Crystal record: Ti4NiAl7 (Immm)

The starting structure is that of TiAl2 (Cmmm), with 1/8 of the Al replaced by Ni in one ordered arrangement.

Method
Our DFT code relaxed the cell in r2SCAN, with our DFT code's soft PAW datasets, plane waves to 500 eV, Gaussian smearing of 0.1 eV. That geometry also served for the hybrid HSE06 (our DFT code). A copy was also relaxed with PBEsol (our DFT code).

Computing times, on virtual CPUs of a shared AMD EPYC server
Method | k-points | One run
r2SCAN (our DFT code) | 8×8×8 | 92 s on 1 CPU
r2SCAN (VASP) | 8×8×8 | not given
PBEsol (our DFT code) | 8×8×8 | 66 s on 1 CPU
r2SCAN (our DFT code, second run) | 8×8×8 | 77 s on 1 CPU
r2SCAN-L (VASP) | 8×8×8 | not given
HSE06 (our DFT code) | 8×8×8 | 59 s on 12 CPUs
HSEsol (our DFT code) | 8×8×8 | 2.3 min on 12 CPUs
PBEsol+DMFT (w2dynamics) | 10×10×10 | not given
One run is the wall time to compute the 12-atom cell from scratch, at fixed geometry with those k-points, plus any analysis of its bands, orbitals and charges, which differs between methods. DMFT's k-points and times are for primitive cells, which can have fewer atoms, and one run covers its bands and all the iterations of its loop.

The properties listed below are for a state with no moment on Ni. HSE06 tends to make a metal's bands too wide and its moments too large, so a GGA is often nearer to measurement. The density of states is a broadened average over interpolated bands, and can be 20% or more from the value at the Fermi level itself.

Properties
Property | Method and value
Formation energy (eV/atom) | r2SCAN gives −0.484, PBEsol gives −0.456
Volume per atom (Å³) | r2SCAN gives 15.18, PBEsol gives 15.01
Bulk modulus (GPa) | PBEsol gives 123
Density of states within 0.4 eV of E_F (states/eV per atom) | r2SCAN gives 0.51, HSE06 gives 0.36, PBEsol gives 0.56
Shear modulus (GPa) | PBEsol gives 83

It has no band gap in r2SCAN, and the states at the Fermi level are mainly Ti d. It has none in HSE06 or HSEsol either. The force field EAM disagrees on the shear modulus, giving 29 GPa. Dynamical mean-field theory (PBEsol+DMFT in w2dynamics; U = 8.5 eV and J = 0.93 eV on Ni d; U = 3.7 eV and J = 0.57 eV on Ti d) describes the paramagnet at 600 K. Such results depend on U and J. The paramagnet is a Fermi liquid. It has a mass enhancement of 1.2 and no large unscreened d moment.

Stability
At 0 K, PBEsol finds no imaginary vibration at the zone centre.

Structure
The crystal is orthorhombic (Immm). Its primitive cell in extended XYZ format, in Å:
12
Lattice="-3.873 0 0 -1.9365 3.9069 -6.0189 -1.9365 -3.9069 -6.0189" pbc="T T T"
Al -1.936 0 0
Al -1.937 -1.797 -6.019
Al -3.873 -1.895 -8.025
Al -3.873 -1.895 -4.013
Al -1.937 1.797 -6.019
Al -3.873 1.895 -8.025
Al -3.873 1.895 -4.013
Ti -1.936 0 -4.019
Ti -5.81 0 -8.018
Ti -3.873 0 -10.17
Ti -3.873 0 -1.868
Ni -3.873 0 -6.019